Relaxed structures: Ni4B3

In Ni4B3, every Ni atom was replaced by Fe, Co, Pd or Pt. Each began in the structure of Ni4B3, and the atoms and the lattice relaxed within its symmetry.

Pt4B3 (C2/c), held on the lattice of Ni4B3, relaxed in PBEsol:
{"group": "C2/c", "cell": {"a": 6.31, "b": 4.828, "c": 7.767, "beta": 101.88}, "sites": [["B", "4e", 0, 0.0376, 0.75], ["B", "8f", 0.2355, 0.086, 0.9625], ["Pt", "8f", 0.045, 0.2533, 0.4503], ["Pt", "8f", 0.1953, 0.3821, 0.7662]]}
